Ti3IrRh2 (P4/mmm)

The starting structure is a calculated one from the Alexandria database (agm003435844).

Method
Our DFT code relaxed the cell in r2SCAN, with our DFT code's soft PAW datasets, plane waves to 500 eV, Gaussian smearing of 0.1 eV. That geometry also served for the hybrid HSE06 (our DFT code). A copy was also relaxed with PBEsol (our DFT code) and the machine-learned potential MACE-MPA-0.

Computing times, on virtual CPUs of a shared Intel Xeon server
Method | k-points | One run
r2SCAN (our DFT code) | 12×12×4 | 92 s on 1 CPU
r2SCAN (VASP) | 12×12×4 | not given
PBEsol (our DFT code) | 12×12×4 | 56 s on 1 CPU
r2SCAN+D3(BJ) (our DFT code) | 12×12×4 | 45 s on 1 CPU
MS-PBEl (VASP) | 12×12×4 | not given
HSE06 (our DFT code) | 11×11×4 | 95 s on 6 CPUs
HISS (our DFT code) | 11×11×4 | 84 s on 6 CPUs
MACE-MPA-0 | n/a | under 1 s on 1 CPU
One run is the wall time to compute the 6-atom cell from scratch, at fixed geometry with those k-points, plus any analysis of its bands, orbitals and charges, which differs between methods.

HSE06 tends to make a metal's bands too wide and its moments too large, so a GGA is often nearer to measurement. The density of states is a broadened average over interpolated bands, and can be 20% or more from the value at the Fermi level itself.

Structure
The crystal is tetragonal (P4/mmm). Its primitive cell in POSCAR format:
Ti3IrRh2
1.0
2.9407 0 0
0 2.9407 0
0 0 10.2419
Ti Rh Ir
3 2 1
Direct
0 0 0
0 0 0.3328
0 0 0.6672
0.5 0.5 0.1699
0.5 0.5 0.8301
0.5 0.5 0.5

Properties
Property | r2SCAN | HSE06 | PBEsol | MACE-MPA-0
Formation energy (eV/atom) | −0.848 | n/a | −0.784 | −0.790
Volume per atom (Å³) | 14.76 | n/a | 14.48 | 14.93
Bulk modulus (GPa) | n/a | n/a | 223 | 195
Density of states at E_F (states/eV per atom) | 1.02 | 0.65 | 1.15 | n/a
Shear modulus (GPa) | n/a | n/a | 67 | 55
Debye temperature from elasticity (K) | n/a | n/a | 350 | 319
Highest phonon at Γ (cm⁻¹) | n/a | n/a | 282 | 246

It has no band gap in r2SCAN, and the states at the Fermi level are mainly Ti d. It has none in HSE06 or HISS either.

Stability
At 0 K, PBEsol finds no imaginary vibration at the zone centre.